Relaxed structures: La3LuO6

In La3LuO6, one O atom in 18 (site 1 of 6) was replaced by N or S. All runs used one cell of 30 atoms, in which the atoms and the lattice relaxed.

La3LuO6 (Pm), relaxed in HSE06:
{"group": "Pm", "cell": {"a": 6.08, "b": 3.914, "c": 6.556, "beta": 91.82}, "sites": [["La", "1a", 0.7544, 0, 0.6648], ["La", "1b", 0.2484, 0.5, 0.8268], ["La", "1b", 0.7703, 0.5, 0.1777], ["Lu", "1a", 0.275, 0, 0.3163], ["O", "1a", 0.0174, 0, 0.0165], ["O", "1a", 0.343, 0, 0.6443], ["O", "1a", 0.6344, 0, 0.3231], ["O", "1b", 0.3423, 0.5, 0.1854], ["O", "1b", 0.6396, 0.5, 0.8361], ["O", "1b", 0.9752, 0.5, 0.509]]}

La3LuO6 (Pm), relaxed in r2SCAN+D4:
{"group": "Pm", "cell": {"a": 6.019, "b": 3.899, "c": 6.593, "beta": 91.25}, "sites": [["La", "1a", 0.2472, 0, 0.8306], ["La", "1a", 0.7712, 0, 0.1758], ["La", "1b", 0.7577, 0.5, 0.6617], ["Lu", "1b", 0.2718, 0.5, 0.3201], ["O", "1a", 0.3404, 0, 0.1865], ["O", "1a", 0.6424, 0, 0.8349], ["O", "1a", 0.9796, 0, 0.503], ["O", "1b", 0.017, 0.5, 0.0179], ["O", "1b", 0.3402, 0.5, 0.6449], ["O", "1b", 0.6325, 0.5, 0.3247]]}

N substituting for O (site 1 of 6) in La3LuO6 (Pm), 1 in 18, spin-polarized, relaxed in HSE06:
30
Lattice="-6.0948 3.9344 -0.1307 0.1451 -3.9332 6.5486 6.2462 3.9456 6.6873" pbc="T T T"
O -0.097 0.028 0.139
O -2.113 2.006 1.12
Lu -1.62 0.107 2.025
O -3.837 3.925 2.049
O -5.755 1.947 3.332
O 0.159 1.967 3.287
O -1.989 0.004 4.177
O -1.984 3.944 4.172
La 1.603 -0.029 4.412
La 1.592 3.953 4.395
La -1.413 -1.968 5.347
La -1.413 5.912 5.338
O -3.728 1.972 5.409
La -1.377 1.965 5.369
O 2.299 1.987 5.488
O 0.062 0.006 6.664
O 0.059 3.902 6.695
O -1.942 1.929 7.71
La 1.577 1.984 7.732
La 1.591 -1.965 7.755
La 1.55 5.914 7.772
N 4.252 1.974 7.885
Lu -1.494 -0.014 8.564
Lu -1.46 3.837 8.596
O 2.437 0.019 8.725
O 2.442 3.944 8.714
O 0.322 2.042 9.848
O 4.224 0.006 10.87
La 1.762 3.965 10.956
O 2.424 1.962 12.07

N substituting for O (site 1 of 6) in La3LuO6 (Pm), 1 in 18, spin-polarized, relaxed in PBEsol (doubtful: it relaxed to a cell whose proportions differ from the given one's by over 8%):
30
Lattice="-5.9757 3.8877 -0.0845 0.0913 -3.8881 6.5658 6.0726 3.8965 6.655" pbc="T T T"
O -0.091 0.022 0.139
O -2.065 1.974 1.153
Lu -1.582 0.081 2.073
O -3.764 3.883 2.094
O -5.709 1.924 3.314
O 0.12 1.945 3.261
O -1.971 0.001 4.216
O -1.967 3.895 4.215
La 1.513 -0.021 4.382
La 1.5 3.905 4.369
La -1.416 -1.945 5.415
O -3.723 1.945 5.44
La -1.385 1.941 5.425
La -1.413 5.842 5.41
O 2.194 1.961 5.478
O 0.014 -0.001 6.679
O 0.009 3.876 6.713
La 1.493 -1.944 7.743
O -1.951 1.913 7.741
La 1.494 1.952 7.72
La 1.456 5.84 7.76
N 4.083 1.948 7.851
Lu -1.503 -0.011 8.637
O 2.326 0.01 8.745
Lu -1.48 3.811 8.657
O 2.333 3.892 8.736
O 0.226 1.998 9.838
O 4.071 0.006 10.877
La 1.617 3.908 10.945
O 2.277 1.94 12.081

N substituting for O (site 1 of 6) in La3LuO6 (Pm), 1 in 18, spin-polarized, relaxed in r2SCAN:
30
Lattice="-6.0686 3.9307 -0.1106 0.1212 -3.931 6.5837 6.1963 3.9408 6.7" pbc="T T T"
O -0.1 0.024 0.143
O -2.095 2.001 1.146
Lu -1.615 0.101 2.056
O -3.816 3.924 2.076
O -5.758 1.943 3.34
O 0.135 1.966 3.282
O -1.981 0.002 4.205
O -1.978 3.94 4.201
La 1.567 -0.026 4.414
La 1.552 3.951 4.396
La -1.42 -1.968 5.401
O -3.74 1.968 5.445
La -1.386 1.963 5.417
La -1.42 5.908 5.391
O 2.256 1.986 5.504
O 0.039 -0.002 6.705
O 0.03 3.913 6.739
La 1.547 -1.965 7.78
O -1.942 1.928 7.765
La 1.535 1.978 7.759
La 1.507 5.906 7.799
N 4.203 1.972 7.916
Lu -1.509 -0.016 8.632
Lu -1.481 3.841 8.659
O 2.403 0.015 8.766
O 2.41 3.936 8.756
O 0.283 2.028 9.885
O 4.18 0.005 10.91
La 1.703 3.955 10.994
O 2.368 1.958 12.125

N substituting for O (site 1 of 6) in La3LuO6 (Pm), 1 in 18, spin-polarized, relaxed in r2SCAN+D4:
30
Lattice="-6.0308 3.9109 -0.0918 0.1004 -3.9107 6.5849 6.1433 3.9303 6.6882" pbc="T T T"
O -0.097 0.025 0.143
O -2.09 1.991 1.15
Lu -1.596 0.1 2.074
O -3.794 3.905 2.097
O -5.746 1.937 3.34
O 0.109 1.955 3.262
O -1.978 0.003 4.222
O -1.965 3.927 4.218
La 1.54 -0.022 4.402
La 1.525 3.937 4.388
La -1.426 -1.959 5.417
La -1.388 1.956 5.436
La -1.42 5.885 5.415
O -3.738 1.963 5.455
O 2.22 1.981 5.498
O 0.022 0 6.711
O 0.017 3.896 6.748
La 1.519 -1.95 7.772
O -1.953 1.921 7.772
La 1.513 1.976 7.754
La 1.483 5.885 7.796
N 4.158 1.968 7.907
Lu -1.512 -0.016 8.651
Lu -1.48 3.821 8.685
O 2.366 0.018 8.774
O 2.379 3.925 8.764
O 0.238 2.041 9.868
O 4.125 0.013 10.914
La 1.659 3.946 10.988
O 2.311 1.956 12.121

S substituting for O (site 1 of 6) in La3LuO6 (Pm), 1 in 18, relaxed in HSE06 (doubtful: two programs disagree under PBEsol):
30
Lattice="-6.1796 4.1845 -0.324 0.3517 -4.1968 6.3616 6.5809 4.2482 6.7076" pbc="T T T"
O -2.311 2.286 0.722
Lu -1.583 0.543 1.786
O -3.865 4.128 2.009
O -0.311 2.128 2.777
O -5.484 2.11 3.356
O -1.929 0.035 3.953
O -1.709 4.24 4.015
La 1.883 4.169 4.536
La 1.963 -0.184 4.618
La -1.364 -2.063 4.805
La -1.21 6.276 4.925
La -1.095 1.996 5.145
O -3.398 2.088 5.217
O 2.597 2.074 5.391
O 0.281 0.116 6.423
O 0.38 -3.81 6.537
O 0.288 3.658 6.478
O -1.775 1.866 7.539
La 1.949 -2.205 7.717
La 1.945 2.161 7.697
La 1.822 6.454 7.722
S 4.945 2.137 8.119
Lu -1.232 -0.183 8.155
Lu -1.146 3.734 8.283
O 2.761 4.397 8.435
O 2.687 -0.06 8.598
O 0.463 2.638 9.425
O 4.574 -0.014 10.785
La 2.209 4.379 10.804
O 2.555 2.099 11.677

S substituting for O (site 1 of 6) in La3LuO6 (Pm), 1 in 18, relaxed in PBEsol (doubtful: it relaxed to a cell whose proportions differ from the given one's by over 8%):
30
Lattice="-6.0808 4.1155 -0.263 0.2898 -4.1195 6.342 6.4389 4.2178 6.6624" pbc="T T T"
O -2.284 2.251 0.776
Lu -1.57 0.526 1.836
O -3.827 4.088 2.011
O -0.288 2.114 2.809
O -5.441 2.084 3.361
O -1.904 0.047 3.987
O -1.732 4.181 4.035
La 1.862 -0.137 4.543
La 1.796 4.125 4.5
La -1.371 -2.058 4.859
La -1.199 6.186 4.993
La -1.113 1.998 5.162
O -3.399 2.074 5.211
O 2.508 2.066 5.381
O 0.265 -3.737 6.478
O 0.273 0.091 6.467
O 0.237 3.704 6.49
O -1.79 1.869 7.511
La 1.832 -2.103 7.636
La 1.854 2.139 7.671
La 1.722 6.378 7.697
S 4.788 2.146 8.104
Lu -1.281 -0.152 8.175
Lu -1.189 3.71 8.319
O 2.662 4.355 8.443
O 2.614 -0.033 8.565
O 0.402 2.579 9.443
O 4.428 0.003 10.738
La 2.1 4.339 10.773
O 2.471 2.097 11.658

S substituting for O (site 1 of 6) in La3LuO6 (Pm), 1 in 18, relaxed in r2SCAN (doubtful: two programs disagree under PBEsol):
30
Lattice="-6.1475 4.1629 -0.2823 0.3088 -4.1708 6.3817 6.5214 4.256 6.7103" pbc="T T T"
O -2.306 2.274 0.774
Lu -1.584 0.536 1.83
O -3.861 4.124 2.02
O -0.298 2.125 2.812
O -5.485 2.099 3.387
O -1.915 0.041 3.995
O -1.717 4.234 4.038
La 1.827 4.166 4.528
La 1.904 -0.154 4.589
La -1.371 -2.079 4.876
La -1.208 6.26 4.991
La -1.11 2.006 5.187
O -3.41 2.097 5.244
O 2.537 2.081 5.405
O 0.282 -3.772 6.524
O 0.268 0.084 6.496
O 0.247 3.714 6.53
O -1.787 1.876 7.578
La 1.875 -2.146 7.702
La 1.89 2.164 7.719
La 1.762 6.438 7.748
Lu -1.279 -0.166 8.21
S 4.866 2.158 8.15
Lu -1.187 3.742 8.35
O 2.717 4.4 8.483
O 2.654 -0.043 8.613
O 0.427 2.639 9.486
O 4.492 -0.002 10.801
La 2.149 4.376 10.838
O 2.493 2.108 11.725

S substituting for O (site 1 of 6) in La3LuO6 (Pm), 1 in 18, relaxed in r2SCAN+D4:
30
Lattice="-6.1187 4.1465 -0.2674 0.2936 -4.1523 6.3726 6.479 4.2443 6.692" pbc="T T T"
O -2.295 2.264 0.785
Lu -1.578 0.53 1.84
O -3.847 4.111 2.02
O -0.284 2.118 2.823
O -5.474 2.093 3.385
O -1.91 0.044 4
O -1.718 4.22 4.04
La 1.799 4.153 4.512
La 1.878 -0.144 4.566
La -1.374 -2.074 4.883
La -1.207 6.238 5.003
La -1.113 2.006 5.188
O -3.409 2.094 5.239
O 2.509 2.077 5.395
O 0.261 -3.765 6.51
O 0.26 0.079 6.494
O 0.231 3.726 6.526
O -1.789 1.875 7.568
La 1.849 -2.127 7.678
La 1.864 2.157 7.705
La 1.733 6.416 7.732
S 4.82 2.156 8.14
Lu -1.289 -0.159 8.208
Lu -1.197 3.734 8.352
O 2.687 4.386 8.474
O 2.627 -0.038 8.596
O 0.411 2.62 9.483
O 4.451 0 10.782
La 2.117 4.363 10.819
O 2.462 2.103 11.709
